Relaxed structures: GaSb

The outermost plane of Sb on both faces of a (11-20) film of GaSb was replaced by N, P or As. The film has 16 atoms in its cell. They relaxed, at the in-plane lattice that an earlier step gave it.

A (11-20) film of GaSb, about 8 Å thick, relaxed in LDA:
16
Lattice="7.0221 0 0 0 7.3816 0 0 0 19.3927" pbc="T T F"
Sb 4.409 1.348 6.262
Sb 0.898 6.034 6.262
Ga 6.819 0.851 7.038
Ga 3.308 6.531 7.038
Ga 3.605 2.381 8.543
Ga 0.094 5.001 8.543
Sb 0.968 2.505 8.66
Sb 4.479 4.876 8.66
Sb 4.479 1.185 10.733
Sb 0.968 6.196 10.733
Ga 0.094 1.31 10.85
Ga 3.605 6.071 10.85
Ga 3.308 2.84 12.355
Ga 6.819 4.541 12.355
Sb 0.898 2.343 13.131
Sb 4.409 5.038 13.131

A (11-20) film of GaSb, about 8 Å thick, with N for the outermost Sb, relaxed in LDA:
16
Lattice="7.0221 0 0 0 7.3816 0 0 0 19.8664" pbc="T T F"
Ga 6.452 0.551 7.746
N 4.499 0.655 7.738
N 0.988 6.727 7.738
Ga 2.941 6.831 7.746
Sb 0.993 2.562 8.604
Sb 4.504 4.82 8.604
Ga 3.857 2.127 8.812
Ga 0.346 5.255 8.812
Ga 0.346 1.564 11.054
Ga 3.857 5.818 11.054
Sb 4.504 1.129 11.263
Sb 0.993 6.253 11.263
N 0.988 3.036 12.128
Ga 2.941 3.14 12.12
Ga 6.452 4.242 12.12
N 4.499 4.346 12.128

A (11-20) film of GaSb, about 8 Å thick, with P for the outermost Sb, relaxed in LDA:
16
Lattice="7.0221 0 0 0 7.3816 0 0 0 19.8664" pbc="T T F"
P 4.467 1.111 6.943
P 0.956 6.271 6.943
Ga 6.688 0.721 7.471
Ga 3.177 6.661 7.471
Ga 3.666 2.295 8.81
Sb 0.98 2.541 8.789
Sb 4.491 4.841 8.789
Ga 0.155 5.086 8.81
Sb 4.491 1.15 11.077
Ga 0.155 1.395 11.056
Ga 3.666 5.986 11.056
Sb 0.98 6.232 11.077
Ga 3.177 2.97 12.396
Ga 6.688 4.412 12.396
P 0.956 2.58 12.924
P 4.467 4.802 12.924

A (11-20) film of GaSb, about 8 Å thick, with As for the outermost Sb, relaxed in LDA:
16
Lattice="7.0221 0 0 0 7.3816 0 0 0 19.8664" pbc="T T F"
As 4.447 1.196 6.779
As 0.936 6.185 6.779
Ga 6.728 0.758 7.41
Ga 3.217 6.623 7.41
Ga 3.646 2.315 8.803
Sb 0.979 2.536 8.824
Sb 4.49 4.846 8.824
Ga 0.135 5.066 8.803
Sb 4.49 1.155 11.042
Sb 0.979 6.226 11.042
Ga 0.135 1.375 11.063
Ga 3.646 6.006 11.063
Ga 3.217 2.933 12.456
Ga 6.728 4.449 12.456
As 0.936 2.495 13.088
As 4.447 4.887 13.088
